Relaxed structures: ZrTa4Nb3N8

The amount of C in ZrTa4Nb3N8 was varied, by putting it in place of one N atom (site 7 of 8) in cells of 48 and 16 atoms. In each cell the atoms and the lattice relaxed.

ZrTa4Nb3N8 (P3m1), relaxed in PBEsol (our DFT code):
{"group": "P3m1", "cell": {"a": 2.971, "c": 22.144}, "sites": [["N", "1b", "1/3", "2/3", 0.1212], ["N", "1b", "1/3", "2/3", 0.2537], ["N", "1b", "1/3", "2/3", 0.3766], ["N", "1b", "1/3", "2/3", 0.5002], ["N", "1b", "1/3", "2/3", 0.6256], ["N", "1b", "1/3", "2/3", 0.7492], ["N", "1b", "1/3", "2/3", 0.8748], ["N", "1b", "1/3", "2/3", 0.9989], ["Nb", "1c", "2/3", "1/3", 0.3132], ["Nb", "1c", "2/3", "1/3", 0.5628], ["Nb", "1c", "2/3", "1/3", 0.8119], ["Ta", "1a", 0, 0, 0.4382], ["Ta", "1a", 0, 0, 0.6874], ["Ta", "1a", 0, 0, 0.9365], ["Ta", "1c", "2/3", "1/3", 0.062], ["Zr", "1a", 0, 0, 0.1878]]}

ZrTa4Nb3N8 (P3m1), relaxed in LDA (GPAW):
{"group": "P3m1", "cell": {"a": 2.947, "c": 21.93}, "sites": [["N", "1b", "1/3", "2/3", 0.1215], ["N", "1b", "1/3", "2/3", 0.2537], ["N", "1b", "1/3", "2/3", 0.3764], ["N", "1b", "1/3", "2/3", 0.5004], ["N", "1b", "1/3", "2/3", 0.6254], ["N", "1b", "1/3", "2/3", 0.7493], ["N", "1b", "1/3", "2/3", 0.8745], ["N", "1b", "1/3", "2/3", 0.9989], ["Nb", "1c", "2/3", "1/3", 0.3132], ["Nb", "1c", "2/3", "1/3", 0.5629], ["Nb", "1c", "2/3", "1/3", 0.8119], ["Ta", "1a", 0, 0, 0.4383], ["Ta", "1a", 0, 0, 0.6874], ["Ta", "1a", 0, 0, 0.9364], ["Ta", "1c", "2/3", "1/3", 0.0621], ["Zr", "1a", 0, 0, 0.1879]]}

ZrTa4Nb3N8 (P3m1), relaxed in OFR2 (VASP):
{"group": "P3m1", "cell": {"a": 2.975, "c": 22.345}, "sites": [["N", "1b", "1/3", "2/3", 0.1213], ["N", "1b", "1/3", "2/3", 0.2537], ["N", "1b", "1/3", "2/3", 0.3763], ["N", "1b", "1/3", "2/3", 0.5002], ["N", "1b", "1/3", "2/3", 0.6254], ["N", "1b", "1/3", "2/3", 0.7493], ["N", "1b", "1/3", "2/3", 0.8747], ["N", "1b", "1/3", "2/3", 0.9991], ["Nb", "1c", "2/3", "1/3", 0.3131], ["Nb", "1c", "2/3", "1/3", 0.5627], ["Nb", "1c", "2/3", "1/3", 0.812], ["Ta", "1a", 0, 0, 0.4381], ["Ta", "1a", 0, 0, 0.6874], ["Ta", "1a", 0, 0, 0.9366], ["Ta", "1c", "2/3", "1/3", 0.0622], ["Zr", "1a", 0, 0, 0.1879]]}

ZrTa4Nb3N8 (P3m1), relaxed in MS2 (VASP):
{"group": "P3m1", "cell": {"a": 2.983, "c": 22.38}, "sites": [["N", "1b", "1/3", "2/3", 0.1208], ["N", "1b", "1/3", "2/3", 0.2523], ["N", "1b", "1/3", "2/3", 0.3768], ["N", "1b", "1/3", "2/3", 0.4991], ["N", "1b", "1/3", "2/3", 0.6264], ["N", "1b", "1/3", "2/3", 0.7488], ["N", "1b", "1/3", "2/3", 0.8764], ["N", "1b", "1/3", "2/3", 0.9994], ["Nb", "1c", "2/3", "1/3", 0.3127], ["Nb", "1c", "2/3", "1/3", 0.5627], ["Nb", "1c", "2/3", "1/3", 0.8125], ["Ta", "1a", 0, 0, 0.4378], ["Ta", "1a", 0, 0, 0.6876], ["Ta", "1a", 0, 0, 0.9374], ["Ta", "1c", "2/3", "1/3", 0.0621], ["Zr", "1a", 0, 0, 0.1871]]}

ZrTa4Nb3N8 (P3m1), relaxed in HSE06 (our DFT code):
{"group": "P3m1", "cell": {"a": 2.967, "c": 22.274}, "sites": [["N", "1b", "1/3", "2/3", 0.1216], ["N", "1b", "1/3", "2/3", 0.2536], ["N", "1b", "1/3", "2/3", 0.3759], ["N", "1b", "1/3", "2/3", 0.4999], ["N", "1b", "1/3", "2/3", 0.6251], ["N", "1b", "1/3", "2/3", 0.7496], ["N", "1b", "1/3", "2/3", 0.875], ["N", "1b", "1/3", "2/3", 0.9994], ["Nb", "1c", "2/3", "1/3", 0.3129], ["Nb", "1c", "2/3", "1/3", 0.5625], ["Nb", "1c", "2/3", "1/3", 0.8122], ["Ta", "1a", 0, 0, 0.4378], ["Ta", "1a", 0, 0, 0.6874], ["Ta", "1a", 0, 0, 0.9369], ["Ta", "1c", "2/3", "1/3", 0.0624], ["Zr", "1a", 0, 0, 0.1878]]}

C substituting for N (site 7 of 8) in ZrTa4Nb3N8 (P3m1), 4.17% C, relaxed in r2SCAN (our DFT code):
{"group": "P31m", "cell": {"a": 5.172, "c": 22.351}, "sites": [["C", "1a", 0, 0, 0.8746], ["N", "1a", 0, 0, 0.1208], ["N", "1a", 0, 0, 0.2534], ["N", "1a", 0, 0, 0.3765], ["N", "1a", 0, 0, 0.5002], ["N", "1a", 0, 0, 0.626], ["N", "1a", 0, 0, 0.749], ["N", "1a", 0, 0, 0.9993], ["N", "2b", "1/3", "2/3", 0.1208], ["N", "2b", "1/3", "2/3", 0.2534], ["N", "2b", "1/3", "2/3", 0.3765], ["N", "2b", "1/3", "2/3", 0.5001], ["N", "2b", "1/3", "2/3", 0.626], ["N", "2b", "1/3", "2/3", 0.7491], ["N", "2b", "1/3", "2/3", 0.8753], ["N", "2b", "1/3", "2/3", 0.9992], ["Nb", "3c", 0, 0.3319, 0.8127], ["Nb", "3c", 0, 0.3333, 0.5631], ["Nb", "3c", 0, 0.3333, 0.3129], ["Ta", "3c", 0, 0.3334, 0.0617], ["Ta", "3c", 0, 0.6665, 0.688], ["Ta", "3c", 0, 0.6667, 0.4381], ["Ta", "3c", 0, 0.6678, 0.936], ["Zr", "3c", 0, 0.6667, 0.1873]]}

C substituting for N (site 7 of 8) in ZrTa4Nb3N8 (P3m1), 4.17% C, relaxed in PBEsol (our DFT code):
{"group": "P31m", "cell": {"a": 5.154, "c": 22.106}, "sites": [["C", "1a", 0, 0, 0.8743], ["N", "1a", 0, 0, 0.121], ["N", "1a", 0, 0, 0.2536], ["N", "1a", 0, 0, 0.3766], ["N", "1a", 0, 0, 0.5004], ["N", "1a", 0, 0, 0.6259], ["N", "1a", 0, 0, 0.7489], ["N", "1a", 0, 0, 0.999], ["N", "2b", "1/3", "2/3", 0.1211], ["N", "2b", "1/3", "2/3", 0.2535], ["N", "2b", "1/3", "2/3", 0.3766], ["N", "2b", "1/3", "2/3", 0.5004], ["N", "2b", "1/3", "2/3", 0.6259], ["N", "2b", "1/3", "2/3", 0.749], ["N", "2b", "1/3", "2/3", 0.8748], ["N", "2b", "1/3", "2/3", 0.999], ["Nb", "3c", 0, 0.3322, 0.8124], ["Nb", "3c", 0, 0.3333, 0.3131], ["Nb", "3c", 0, 0.3333, 0.5631], ["Ta", "3c", 0, 0.3334, 0.0617], ["Ta", "3c", 0, 0.6666, 0.6879], ["Ta", "3c", 0, 0.6667, 0.4383], ["Ta", "3c", 0, 0.6675, 0.9358], ["Zr", "3c", 0, 0.6667, 0.1876]]}

C substituting for N (site 7 of 8) in ZrTa4Nb3N8 (P3m1), 4.17% C, relaxed in OFR2 (VASP):
{"group": "P31m", "cell": {"a": 5.163, "c": 22.292}, "sites": [["C", "1a", 0, 0, 0.8743], ["N", "1a", 0, 0, 0.1212], ["N", "1a", 0, 0, 0.2535], ["N", "1a", 0, 0, 0.3763], ["N", "1a", 0, 0, 0.5004], ["N", "1a", 0, 0, 0.6257], ["N", "1a", 0, 0, 0.7491], ["N", "1a", 0, 0, 0.9992], ["N", "2b", "1/3", "2/3", 0.1212], ["N", "2b", "1/3", "2/3", 0.2535], ["N", "2b", "1/3", "2/3", 0.3763], ["N", "2b", "1/3", "2/3", 0.5003], ["N", "2b", "1/3", "2/3", 0.6257], ["N", "2b", "1/3", "2/3", 0.7492], ["N", "2b", "1/3", "2/3", 0.8749], ["N", "2b", "1/3", "2/3", 0.9992], ["Nb", "3c", 0, 0.3322, 0.8125], ["Nb", "3c", 0, "1/3", 0.313], ["Nb", "3c", 0, 0.3333, 0.563], ["Ta", "3c", 0, 0.3334, 0.0618], ["Ta", "3c", 0, 0.6665, 0.6879], ["Ta", "3c", 0, 0.6667, 0.4381], ["Ta", "3c", 0, 0.6675, 0.9359], ["Zr", "3c", 0, 0.6667, 0.1876]]}

C substituting for N (site 7 of 8) in ZrTa4Nb3N8 (P3m1), 4.17% C, relaxed in HSE06 (our DFT code):
{"group": "P31m", "cell": {"a": 5.151, "c": 22.219}, "sites": [["C", "1a", 0, 0, 0.8744], ["N", "1a", 0, 0, 0.1213], ["N", "1a", 0, 0, 0.2533], ["N", "1a", 0, 0, 0.376], ["N", "1a", 0, 0, 0.5002], ["N", "1a", 0, 0, 0.6255], ["N", "1a", 0, 0, 0.7493], ["N", "1a", 0, 0, 0.9996], ["N", "2b", "1/3", "2/3", 0.1213], ["N", "2b", "1/3", "2/3", 0.2533], ["N", "2b", "1/3", "2/3", 0.376], ["N", "2b", "1/3", "2/3", 0.5002], ["N", "2b", "1/3", "2/3", 0.6255], ["N", "2b", "1/3", "2/3", 0.7494], ["N", "2b", "1/3", "2/3", 0.8751], ["N", "2b", "1/3", "2/3", 0.9995], ["Nb", "3c", 0, 0.332, 0.8128], ["Nb", "3c", 0, "1/3", 0.563], ["Nb", "3c", 0, 0.3333, 0.3127], ["Ta", "3c", 0, 0.3334, 0.062], ["Ta", "3c", 0, 0.6665, 0.6879], ["Ta", "3c", 0, 0.6667, 0.4379], ["Ta", "3c", 0, 0.6677, 0.9363], ["Zr", "3c", 0, 0.6667, 0.1874]]}

C substituting for N (site 7 of 8) in ZrTa4Nb3N8 (P3m1), 12.5% C, relaxed in r2SCAN (our DFT code):
16
Lattice="2.9953 0 0 -1.4976 2.594 0 0 0 22.3047" pbc="T T T"
Ta 1.498 0.865 1.367
N 0 1.729 2.69
Zr 0 0 4.175
N 0 1.729 5.649
Nb 1.498 0.865 6.977
N 0 1.729 8.395
Ta 0 0 9.773
N 0 1.729 11.156
Nb 1.498 0.865 12.565
N 0 1.729 13.969
Ta 0 0 15.361
N 0 1.729 16.701
Nb 1.498 0.865 18.16
C 0 1.729 19.514
Ta 0 0 20.843
N 0 1.729 22.297

C substituting for N (site 7 of 8) in ZrTa4Nb3N8 (P3m1), 12.5% C, relaxed in PBEsol (our DFT code):
16
Lattice="2.9845 0 0 -1.4923 2.5847 0 0 0 22.066" pbc="T T T"
Ta 1.492 0.862 1.357
N 0 1.723 2.67
Zr 0 0 4.138
N 0 1.723 5.593
Nb 1.492 0.862 6.908
N 0 1.723 8.309
Ta 0 0 9.671
N 0 1.723 11.04
Nb 1.492 0.862 12.427
N 0 1.723 13.812
Ta 0 0 15.188
N 0 1.723 16.516
Nb 1.492 0.862 17.954
C 0 1.723 19.297
Ta 0 0 20.62
N 0 1.723 22.06

C substituting for N (site 7 of 8) in ZrTa4Nb3N8 (P3m1), 12.5% C, relaxed in LDA (GPAW):
16
Lattice="2.9605 0 0 -1.4802 2.5639 0 0 0 21.8626" pbc="T T T"
Ta 1.48 0.855 1.348
N 0 1.709 2.653
Zr 0 0 4.104
N 0 1.709 5.543
Nb 1.48 0.855 6.845
N 0 1.709 8.229
Ta 0 0 9.582
N 0 1.709 10.94
Nb 1.48 0.855 12.31
N 0 1.709 13.678
Ta 0 0 15.044
N 0 1.709 16.363
Nb 1.48 0.855 17.784
C 0 1.709 19.115
Ta 0 0 20.433
N 0 1.709 21.859

C substituting for N (site 7 of 8) in ZrTa4Nb3N8 (P3m1), 12.5% C, relaxed in OFR2 (VASP):
16
Lattice="2.9902 0 0 -1.4951 2.5896 0 0 0 22.2514" pbc="T T T"
Ta 1.495 0.863 1.37
N 0 1.726 2.694
Zr 0 0 4.172
N 0 1.726 5.639
Nb 1.495 0.863 6.962
N 0 1.726 8.372
Ta 0 0 9.749
N 0 1.726 11.133
Nb 1.495 0.863 12.532
N 0 1.726 13.927
Ta 0 0 15.318
N 0 1.726 16.66
Nb 1.495 0.863 18.107
C 0 1.726 19.46
Ta 0 0 20.795
N 0 1.726 22.246

C substituting for N (site 7 of 8) in ZrTa4Nb3N8 (P3m1), 12.5% C, relaxed in MS2 (VASP):
16
Lattice="2.9978 0 0 -1.4989 2.5962 0 0 0 22.2795" pbc="T T T"
N 0 1.731 -0.001
Ta 1.499 0.865 1.367
N 0 1.731 2.685
Zr 0 0 4.16
N 0 1.731 5.614
Nb 1.499 0.865 6.962
N 0 1.731 8.395
Ta 0 0 9.758
N 0 1.731 11.126
Nb 1.499 0.865 12.549
N 0 1.731 13.97
Ta 0 0 15.346
N 0 1.731 16.673
Nb 1.499 0.865 18.145
C 0 1.731 19.516
Ta 0 0 20.831

C substituting for N (site 7 of 8) in ZrTa4Nb3N8 (P3m1), 12.5% C, relaxed in HSE06 (our DFT code):
16
Lattice="2.9836 0 0 -1.4918 2.5838 0 0 0 22.1605" pbc="T T T"
Ta 1.492 0.861 1.364
N 0 1.723 2.685
Zr 0 0 4.153
N 0 1.723 5.612
Nb 1.492 0.861 6.929
N 0 1.723 8.33
Ta 0 0 9.707
N 0 1.723 11.087
Nb 1.492 0.861 12.483
N 0 1.723 13.873
Ta 0 0 15.261
N 0 1.723 16.6
Nb 1.492 0.861 18.039
C 0 1.723 19.381
Ta 0 0 20.708
N 0 1.723 22.154
